Crystal record: HfGeO2Se2 (Cm)

HfGeO2Se2 was modelled from HfSiO2S2 (Cm; itself made from HfSiO4 by substitution) by replacing S by Se, then replacing Si by Ge.

PBEsol: plane-wave DFT (Quantum ESPRESSO), gave the structure
HSE06@PBE: hybrid DFT (GPAW), at the PBEsol geometry
SevenNet-0: machine-learned potential, relaxed for itself
r2SCAN: meta-GGA DFT (VASP), at the PBEsol geometry

Computing times, on virtual CPUs of a shared server
Method | k-points | One run
PBEsol (Quantum ESPRESSO) | 4×4×5 | 3.9 min on 8 CPUs
r2SCAN (VASP) | 4×4×5 | not given
HSE06@PBE (GPAW) | 3×3×3 | not given
SevenNet-0 | n/a | under 1 s on 1 CPU
One run is the wall time to compute the 12-atom cell from scratch, at fixed geometry with those k-points, plus any analysis of its bands, orbitals and charges, which differs between methods.

A machine-learned potential finds that this structure, once disturbed, distorts and gains at least 12 meV per atom. The HSE06@PBE k-mesh misses a band edge, which was reached by a step of 0.11 eV along the PBEsol bands.

data_HfGeO2Se2
_symmetry_space_group_name_H-M 'Cm'
_symmetry_Int_Tables_number 8
_cell_length_a 10.491
_cell_length_b 9.011
_cell_length_c 7.297
_cell_angle_alpha 90
_cell_angle_beta 132.9
_cell_angle_gamma 90
loop_
_atom_site_label
_atom_site_fract_x
_atom_site_fract_y
_atom_site_fract_z
O1 0.0111 0.3584 0.9391
O2 0.8032 0 0.4435
O3 0.2857 0 0.4418
Ge1 0.4981 0 0.7494
Ge2 0.0001 0 0.5122
Se1 0.1995 0 0.9484
Se2 0.4527 0.2966 0.263
Se3 0.6865 0 0.6846
Hf1 0.0474 0 0.1322
Hf2 0.5519 0 0.1838

Property | Method and value
Band gap (eV) | PBEsol gives 0.79, HSE06@PBE gives 1.71, r2SCAN gives 1.15
Formation energy (eV/atom) | PBEsol gives −1.410, SevenNet-0 gives −1.440
Volume per atom (Å³) | PBEsol gives 21.06, SevenNet-0 gives 22.23

In PBEsol the gap is indirect; the valence edge is mainly Se p.

At 0 K, SevenNet-0 finds it unstable, with imaginary vibration at the zone centre (down to 28i cm⁻¹).